Relaxed structures: Mg3CdHf4Co6

In Mg3CdHf4Co6, every Cd atom was replaced by Li, Ca, Zn or In. Each began in the structure of Mg3CdHf4Co6, and the atoms and the lattice relaxed within its symmetry.

Mg3CdHf4Co6 (Pm), relaxed in vdW-DF2 (VASP):
{"group": "Pm", "cell": {"a": 7.556, "b": 4.432, "c": 7.699, "beta": 109.86}, "sites": [["Cd", "1a", 0.0074, 0, 0.0024], ["Co", "1a", 0.1083, 0, 0.3758], ["Co", "1a", 0.6179, 0, 0.872], ["Co", "1a", 0.863, 0, 0.6159], ["Co", "1b", 0.1111, 0.5, 0.8612], ["Co", "1b", 0.6189, 0.5, 0.3744], ["Co", "1b", 0.8589, 0.5, 0.1262], ["Hf", "1a", 0.244, 0, 0.7432], ["Hf", "1a", 0.7282, 0, 0.2438], ["Hf", "1b", 0.2429, 0.5, 0.2522], ["Hf", "1b", 0.7314, 0.5, 0.7434], ["Mg", "1a", 0.4838, 0, 0.4951], ["Mg", "1b", 0.4816, 0.5, 0.9939], ["Mg", "1b", 0.994, 0.5, 0.4978]]}

Mg3CdHf4Co6 (Pm), relaxed in HSE06 (our DFT code):
{"group": "Pm", "cell": {"a": 7.282, "b": 4.34, "c": 7.512, "beta": 110.07}, "sites": [["Cd", "1a", 0.0145, 0, 0.0042], ["Co", "1a", 0.0991, 0, 0.3706], ["Co", "1a", 0.6287, 0, 0.8755], ["Co", "1a", 0.8647, 0, 0.6188], ["Co", "1b", 0.0981, 0.5, 0.8594], ["Co", "1b", 0.6266, 0.5, 0.3766], ["Co", "1b", 0.8598, 0.5, 0.1234], ["Hf", "1a", 0.2509, 0, 0.7418], ["Hf", "1a", 0.7196, 0, 0.2403], ["Hf", "1b", 0.2487, 0.5, 0.259], ["Hf", "1b", 0.7203, 0.5, 0.74], ["Mg", "1a", 0.4844, 0, 0.4935], ["Mg", "1b", 0.4788, 0.5, 0.9944], ["Mg", "1b", 0.9975, 0.5, 0.4997]]}

LiMg3Hf4Co6 (Pm), relaxed in PBEsol (our DFT code):
{"group": "Pm", "cell": {"a": 7.293, "b": 4.254, "c": 7.365, "beta": 109.6}, "sites": [["Co", "1a", 0.1008, 0, 0.3636], ["Co", "1a", 0.6343, 0, 0.8784], ["Co", "1a", 0.8651, 0, 0.6251], ["Co", "1b", 0.0998, 0.5, 0.8688], ["Co", "1b", 0.6277, 0.5, 0.3755], ["Co", "1b", 0.8673, 0.5, 0.1191], ["Hf", "1a", 0.24, 0, 0.7566], ["Hf", "1a", 0.7305, 0, 0.2428], ["Hf", "1b", 0.2372, 0.5, 0.2372], ["Hf", "1b", 0.7303, 0.5, 0.7436], ["Li", "1a", 0.9954, 0, 0.9992], ["Mg", "1a", 0.4768, 0, 0.4946], ["Mg", "1b", 0.0029, 0.5, 0.5003], ["Mg", "1b", 0.4833, 0.5, 0.9925]]}

LiMg3Hf4Co6 (Pm), relaxed in vdW-DF2 (VASP):
{"group": "Pm", "cell": {"a": 7.546, "b": 4.37, "c": 7.567, "beta": 109.48}, "sites": [["Co", "1a", 0.1086, 0, 0.3681], ["Co", "1a", 0.6243, 0, 0.8747], ["Co", "1a", 0.8647, 0, 0.6234], ["Co", "1b", 0.1081, 0.5, 0.8701], ["Co", "1b", 0.6215, 0.5, 0.3737], ["Co", "1b", 0.8667, 0.5, 0.1204], ["Hf", "1a", 0.2381, 0, 0.7536], ["Hf", "1a", 0.7355, 0, 0.2435], ["Hf", "1b", 0.2355, 0.5, 0.2385], ["Hf", "1b", 0.7368, 0.5, 0.7469], ["Li", "1a", 0.9904, 0, 0.9976], ["Mg", "1a", 0.48, 0, 0.4946], ["Mg", "1b", 0.4841, 0.5, 0.9936], ["Mg", "1b", 0.9974, 0.5, 0.4985]]}

LiMg3Hf4Co6 (Pm), relaxed in HSE06 (our DFT code):
{"group": "Pm", "cell": {"a": 7.281, "b": 4.272, "c": 7.408, "beta": 109.64}, "sites": [["Co", "1a", 0.1004, 0, 0.3636], ["Co", "1a", 0.6341, 0, 0.8785], ["Co", "1a", 0.8638, 0, 0.6228], ["Co", "1b", 0.0996, 0.5, 0.868], ["Co", "1b", 0.6297, 0.5, 0.3762], ["Co", "1b", 0.8654, 0.5, 0.1196], ["Hf", "1a", 0.2456, 0, 0.7606], ["Hf", "1a", 0.7257, 0, 0.2412], ["Hf", "1b", 0.2417, 0.5, 0.2373], ["Hf", "1b", 0.7259, 0.5, 0.7419], ["Li", "1a", 0.993, 0, 0.9983], ["Mg", "1a", 0.4781, 0, 0.4952], ["Mg", "1b", 0.0034, 0.5, 0.5004], ["Mg", "1b", 0.4852, 0.5, 0.9936]]}

CaMg3Hf4Co6 (Pm), relaxed in PBEsol (our DFT code):
{"group": "Pm", "cell": {"a": 7.247, "b": 4.351, "c": 7.617, "beta": 110.1}, "sites": [["Ca", "1a", 0.024, 0, 0.0047], ["Co", "1a", 0.1038, 0, 0.3739], ["Co", "1a", 0.6296, 0, 0.8761], ["Co", "1a", 0.8608, 0, 0.6139], ["Co", "1b", 0.1024, 0.5, 0.8524], ["Co", "1b", 0.6227, 0.5, 0.3768], ["Co", "1b", 0.8557, 0.5, 0.1259], ["Hf", "1a", 0.2487, 0, 0.7285], ["Hf", "1a", 0.7224, 0, 0.2425], ["Hf", "1b", 0.2522, 0.5, 0.2766], ["Hf", "1b", 0.7175, 0.5, 0.7379], ["Mg", "1a", 0.4875, 0, 0.4917], ["Mg", "1b", 0.4733, 0.5, 0.9984], ["Mg", "1b", 0.9911, 0.5, 0.4978]]}

CaMg3Hf4Co6 (Pm), relaxed in vdW-DF2 (VASP):
{"group": "Pm", "cell": {"a": 7.501, "b": 4.454, "c": 7.865, "beta": 109.73}, "sites": [["Ca", "1a", 0.0201, 0, 0.0031], ["Co", "1a", 0.1097, 0, 0.3764], ["Co", "1a", 0.6218, 0, 0.8738], ["Co", "1a", 0.8605, 0, 0.6125], ["Co", "1b", 0.1102, 0.5, 0.8483], ["Co", "1b", 0.6173, 0.5, 0.3758], ["Co", "1b", 0.8544, 0.5, 0.1274], ["Hf", "1a", 0.2478, 0, 0.7265], ["Hf", "1a", 0.726, 0, 0.2448], ["Hf", "1b", 0.253, 0.5, 0.2806], ["Hf", "1b", 0.7205, 0.5, 0.738], ["Mg", "1a", 0.4903, 0, 0.4936], ["Mg", "1b", 0.4746, 0.5, 0.0006], ["Mg", "1b", 0.9856, 0.5, 0.4957]]}

CaMg3Hf4Co6 (Pm), relaxed in HSE06 (our DFT code):
{"group": "Pm", "cell": {"a": 7.233, "b": 4.378, "c": 7.691, "beta": 110.13}, "sites": [["Ca", "1a", 0.0274, 0, 0.0057], ["Co", "1a", 0.1018, 0, 0.3741], ["Co", "1a", 0.6289, 0, 0.8753], ["Co", "1a", 0.8586, 0, 0.6128], ["Co", "1b", 0.1007, 0.5, 0.8464], ["Co", "1b", 0.6236, 0.5, 0.3783], ["Co", "1b", 0.8542, 0.5, 0.1261], ["Hf", "1a", 0.2537, 0, 0.7238], ["Hf", "1a", 0.7182, 0, 0.2401], ["Hf", "1b", 0.2597, 0.5, 0.2889], ["Hf", "1b", 0.7142, 0.5, 0.7377], ["Mg", "1a", 0.4906, 0, 0.4918], ["Mg", "1b", 0.4718, 0.5, 0.9996], ["Mg", "1b", 0.9883, 0.5, 0.4966]]}

Mg3ZnHf4Co6 (Pm), relaxed in PBEsol (our DFT code):
{"group": "Pm", "cell": {"a": 7.332, "b": 4.239, "c": 7.357, "beta": 109.43}, "sites": [["Co", "1a", 0.0994, 0, 0.3599], ["Co", "1a", 0.6308, 0, 0.8778], ["Co", "1a", 0.8682, 0, 0.6279], ["Co", "1b", 0.0977, 0.5, 0.8693], ["Co", "1b", 0.6291, 0.5, 0.3763], ["Co", "1b", 0.8696, 0.5, 0.1186], ["Hf", "1a", 0.2403, 0, 0.7591], ["Hf", "1a", 0.73, 0, 0.2425], ["Hf", "1b", 0.2382, 0.5, 0.235], ["Hf", "1b", 0.7298, 0.5, 0.7442], ["Mg", "1a", 0.4765, 0, 0.4957], ["Mg", "1b", 0.0039, 0.5, 0.5002], ["Mg", "1b", 0.484, 0.5, 0.9923], ["Zn", "1a", 0.9941, 0, 0.9985]]}

Mg3ZnHf4Co6 (Pm), relaxed in vdW-DF2 (VASP):
{"group": "Pm", "cell": {"a": 7.568, "b": 4.371, "c": 7.573, "beta": 109.47}, "sites": [["Co", "1a", 0.1071, 0, 0.3672], ["Co", "1a", 0.6216, 0, 0.8737], ["Co", "1a", 0.8662, 0, 0.6238], ["Co", "1b", 0.1068, 0.5, 0.8694], ["Co", "1b", 0.6212, 0.5, 0.3741], ["Co", "1b", 0.8671, 0.5, 0.1213], ["Hf", "1a", 0.2392, 0, 0.7541], ["Hf", "1a", 0.7332, 0, 0.2427], ["Hf", "1b", 0.2366, 0.5, 0.2379], ["Hf", "1b", 0.7361, 0.5, 0.7473], ["Mg", "1a", 0.48, 0, 0.4955], ["Mg", "1b", 0.484, 0.5, 0.9928], ["Mg", "1b", 0.9975, 0.5, 0.4984], ["Zn", "1a", 0.995, 0, 0.999]]}

Mg3ZnHf4Co6 (Pm), relaxed in HSE06 (our DFT code):
{"group": "Pm", "cell": {"a": 7.331, "b": 4.261, "c": 7.398, "beta": 109.45}, "sites": [["Co", "1a", 0.0986, 0, 0.3609], ["Co", "1a", 0.6314, 0, 0.8779], ["Co", "1a", 0.8674, 0, 0.6255], ["Co", "1b", 0.0974, 0.5, 0.8676], ["Co", "1b", 0.6305, 0.5, 0.3769], ["Co", "1b", 0.8678, 0.5, 0.1194], ["Hf", "1a", 0.2449, 0, 0.7621], ["Hf", "1a", 0.7257, 0, 0.2406], ["Hf", "1b", 0.2405, 0.5, 0.2347], ["Hf", "1b", 0.7261, 0.5, 0.7434], ["Mg", "1a", 0.4775, 0, 0.4967], ["Mg", "1b", 0.0038, 0.5, 0.5005], ["Mg", "1b", 0.4849, 0.5, 0.9925], ["Zn", "1a", 0.9951, 0, 0.9984]]}

Mg3InHf4Co6 (Pm), relaxed in PBEsol (our DFT code):
{"group": "Pm", "cell": {"a": 7.317, "b": 4.312, "c": 7.47, "beta": 109.86}, "sites": [["Co", "1a", 0.1007, 0, 0.3689], ["Co", "1a", 0.625, 0, 0.8749], ["Co", "1a", 0.8657, 0, 0.6202], ["Co", "1b", 0.1016, 0.5, 0.8648], ["Co", "1b", 0.6279, 0.5, 0.3763], ["Co", "1b", 0.8634, 0.5, 0.1228], ["Hf", "1a", 0.2448, 0, 0.7455], ["Hf", "1a", 0.7246, 0, 0.2422], ["Hf", "1b", 0.2457, 0.5, 0.2515], ["Hf", "1b", 0.725, 0.5, 0.7411], ["In", "1a", 0.0052, 0, 0.0014], ["Mg", "1a", 0.4819, 0, 0.4943], ["Mg", "1b", 0.0002, 0.5, 0.5002], ["Mg", "1b", 0.4798, 0.5, 0.993]]}

Mg3InHf4Co6 (Pm), relaxed in vdW-DF2 (VASP):
{"group": "Pm", "cell": {"a": 7.562, "b": 4.435, "c": 7.692, "beta": 109.77}, "sites": [["Co", "1a", 0.1073, 0, 0.3736], ["Co", "1a", 0.6183, 0, 0.8724], ["Co", "1a", 0.8645, 0, 0.6173], ["Co", "1b", 0.1095, 0.5, 0.8637], ["Co", "1b", 0.6199, 0.5, 0.3743], ["Co", "1b", 0.861, 0.5, 0.1248], ["Hf", "1a", 0.244, 0, 0.7425], ["Hf", "1a", 0.7278, 0, 0.2435], ["Hf", "1b", 0.2445, 0.5, 0.2542], ["Hf", "1b", 0.7295, 0.5, 0.7424], ["In", "1a", 0.0056, 0, 0.0013], ["Mg", "1a", 0.4844, 0, 0.4951], ["Mg", "1b", 0.4812, 0.5, 0.9938], ["Mg", "1b", 0.994, 0.5, 0.4983]]}

Mg3InHf4Co6 (Pm), relaxed in HSE06 (our DFT code):
{"group": "Pm", "cell": {"a": 7.266, "b": 4.36, "c": 7.517, "beta": 110.32}, "sites": [["Co", "1a", 0.0978, 0, 0.3693], ["Co", "1a", 0.6287, 0, 0.8753], ["Co", "1a", 0.8651, 0, 0.62], ["Co", "1b", 0.0962, 0.5, 0.8622], ["Co", "1b", 0.6276, 0.5, 0.3764], ["Co", "1b", 0.8605, 0.5, 0.1215], ["Hf", "1a", 0.2514, 0, 0.7406], ["Hf", "1a", 0.7195, 0, 0.2396], ["Hf", "1b", 0.2506, 0.5, 0.2619], ["Hf", "1b", 0.7183, 0.5, 0.7391], ["In", "1a", 0.0152, 0, 0.0036], ["Mg", "1a", 0.4849, 0, 0.4928], ["Mg", "1b", 0.4772, 0.5, 0.9936], ["Mg", "1b", 0.9985, 0.5, 0.5012]]}
